Relaxed structures: Pt4PdNi5

In Pt4PdNi5, every Pd atom was replaced by Co or Au. Each began in the structure of Pt4PdNi5, and the atoms and the lattice relaxed within its symmetry.

Pt4PdNi5 (P4/mmm), spin-polarized, relaxed in PBEsol (VASP):
{"group": "P4/mmm", "cell": {"a": 2.679, "c": 17.811}, "sites": [["Ni", "1a", 0, 0, 0], ["Ni", "2g", 0, 0, 0.2006], ["Ni", "2g", 0, 0, 0.4002], ["Pd", "1d", 0.5, 0.5, 0.5], ["Pt", "2h", 0.5, 0.5, 0.1003], ["Pt", "2h", 0.5, 0.5, 0.3009]]}

Pt4PdNi5 (P4/mmm), spin-polarized, relaxed in LDA (our DFT code):
{"group": "P4/mmm", "cell": {"a": 2.661, "c": 17.581}, "sites": [["Ni", "1a", 0, 0, 0], ["Ni", "2g", 0, 0, 0.2006], ["Ni", "2g", 0, 0, 0.4005], ["Pd", "1d", 0.5, 0.5, 0.5], ["Pt", "2h", 0.5, 0.5, 0.1003], ["Pt", "2h", 0.5, 0.5, 0.301]]}

Pt4CoNi5 (P4/mmm), spin-polarized, relaxed in LDA (our DFT code):
{"group": "P4/mmm", "cell": {"a": 2.639, "c": 17.325}, "sites": [["Co", "1d", 0.5, 0.5, 0.5], ["Ni", "1a", 0, 0, 0], ["Ni", "2g", 0, 0, 0.2057], ["Ni", "2g", 0, 0, 0.4128], ["Pt", "2h", 0.5, 0.5, 0.1029], ["Pt", "2h", 0.5, 0.5, 0.3085]]}

Pt4CoNi5 (P4/mmm), spin-polarized, relaxed in r2SCAN (our DFT code):
{"group": "P4/mmm", "cell": {"a": 2.692, "c": 17.456}, "sites": [["Co", "1d", 0.5, 0.5, 0.5], ["Ni", "1a", 0, 0, 0], ["Ni", "2g", 0, 0, 0.2063], ["Ni", "2g", 0, 0, 0.4133], ["Pt", "2h", 0.5, 0.5, 0.1034], ["Pt", "2h", 0.5, 0.5, 0.3087]]}

Pt4AuNi5 (P4/mmm), spin-polarized, relaxed in LDA (our DFT code) (doubtful):
{"group": "P4/mmm", "cell": {"a": 2.679, "c": 17.616}, "sites": [["Au", "1d", 0.5, 0.5, 0.5], ["Ni", "1a", 0, 0, 0], ["Ni", "2g", 0, 0, 0.1982], ["Ni", "2g", 0, 0, 0.3951], ["Pt", "2h", 0.5, 0.5, 0.0991], ["Pt", "2h", 0.5, 0.5, 0.2972]]}

Pt4AuNi5 (P4/mmm), spin-polarized, relaxed in r2SCAN (our DFT code) (doubtful):
{"group": "P4/mmm", "cell": {"a": 2.724, "c": 17.915}, "sites": [["Au", "1d", 0.5, 0.5, 0.5], ["Ni", "1a", 0, 0, 0], ["Ni", "2g", 0, 0, 0.1982], ["Ni", "2g", 0, 0, 0.3945], ["Pt", "2h", 0.5, 0.5, 0.099], ["Pt", "2h", 0.5, 0.5, 0.297]]}
